Crystal record: Cu2Bi2Cr2O9 (P21/c)

The starting structure is that of Bi2Fe2Ga2O9 (Pbam), with Ga replaced by Cr, and Fe replaced by Cu.

VASP relaxed the atoms and the lattice in PBE+U, with PBE PAW potentials (O, Cr_pv, Cu, Bi), a 520 eV cutoff, Gaussian smearing of 0.05 eV, U = 3.7 eV on Cr d and 3×3×4 k-points along the computed cell's own vectors. r2SCAN was run once at that geometry, with no U, from the same starting spins. Its potential for Cr has the 3p shell in the core. The spins are collinear and spin–orbit coupling is left out, so no moment has an orbital part. An atom's moment is the part within a sphere round it, so the atoms' moments needn't add up to the cell's. In a test, such moments on V to Ni lay typically 0.2 to 0.4 μB from measured ordered moments. In a test, a search of spin orders like the one below ended with antiparallel spins for three in four known antiferromagnets, and with parallel ones for seven in eight ferromagnets.

Computing times, on virtual CPUs of a shared Intel Xeon server
Method | k-points | Work | Runs | Total CPU time
PBE+U (VASP) | 3×3×4 | 1 cell of 30 atoms, relaxed | 21 | 40 h
r2SCAN (VASP) | 3×3×4 | 1 cell of 30 atoms, fixed geometry | 1 | 2.5 h
A total includes any relaxation, mostly from another method's geometry, and further runs for band edges, spin states, other properties or references, whose cells and meshes can differ.

The PBE+U formation energy is against the pure elements, each relaxed by the same method but with no U on Cr. It includes the fitted corrections of Wang et al. (2021) that the Materials Project uses: −0.687 eV for each O and −1.999 eV for each Cr. In a test on known compounds, such values lay typically 0.05 eV per atom from measured enthalpies, and over 0.18 in one case of ten. It doesn't show whether the crystal is stable against other compounds.

Property | Method and value
Net spin moment of the 30-atom cell | PBE+U gives 0.00 μB, r2SCAN gives 0.00 μB
Formation energy | PBE+U gives −1.523 eV/atom
Volume | PBE+U gives 14.82 Å³ per atom

In PBE+U the state given has antiparallel spins that cancel, and a gap at the computed k-points. Its spins started with sizes of 4 μB on Cr and 1 μB on Cu. The crystal was first relaxed from a start with parallel spins, and two other patterns of signs were then tried at that geometry. The lower lay 37 meV per atom of Cr or Cu below the first state, so it was relaxed in its turn and is the one given. The first had parallel spins, with a net moment of 11.95 μB for this cell. An order that wasn't tried may lie lower. The relaxation kept the symmetry of the atoms and their starting spins. Any distortions of under 0.02 Å were then averaged out. The crystal started in the space group Pbam and ended in P21/c. That change may belong to this one state at 0 K, and need not be seen in a sample.

The crystal is monoclinic (P21/c). Its 30-atom cell in fractional coordinates:
a, b, c = 7.999, 9.333, 5.957 Å; α, β, γ = 90°, 90.48°, 90°
O 0.6263 0.7506 0.2524
O 0.3737 0.2494 0.7476
O 0.1263 0.7494 0.2524
O 0.35 0.5515 0.9995
O 0.65 0.4485 0.0005
O 0.1268 0.7502 0.7497
O 0.3732 0.2502 0.2503
O 0 0.5 0.5
O 0.8737 0.2506 0.7476
O 0.85 0.9485 0.9995
O 0.3614 0.5731 0.4978
O 0.8614 0.9269 0.4978
O 0.15 0.0515 0.0005
O 0.1386 0.0731 0.5022
O 0.5 0 0.5
O 0.6386 0.4269 0.5022
O 0.6268 0.7498 0.7497
O 0.8732 0.2498 0.2503
Cr 0.6532 0.8596 0.5024
Cr 0.8468 0.3596 0.4976
Cr 0.1532 0.6404 0.5024
Cr 0.3468 0.1404 0.4976
Cu 0.4981 0.5004 0.7494
Cu 0.0019 0.0004 0.2506
Cu 0.9981 0.9996 0.7494
Cu 0.5019 0.4996 0.2506
Bi 0.6782 0.2185 0.9962
Bi 0.3218 0.7815 0.0038
Bi 0.1782 0.2815 0.9962
Bi 0.8218 0.7185 0.0038

Spin moments in μB, in the same order of atoms:
PBE+U: −0.02 0.02 0.02 0.01 −0.01 0.02 0.02 0.00 −0.02 −0.01 0.04 −0.05 0.01 0.04 0.00 −0.05 −0.02 −0.02 1.96 1.96 −1.96 −1.96 0.53 0.53 −0.53 −0.53 0.02 −0.02 −0.02 0.02
r2SCAN: 0.00 0.00 0.00 0.01 −0.01 0.00 0.00 0.00 0.00 −0.01 0.01 −0.01 0.01 0.01 0.00 −0.01 0.00 0.00 1.79 1.79 −1.79 −1.79 0.61 0.61 −0.61 −0.61 0.02 −0.02 −0.02 0.02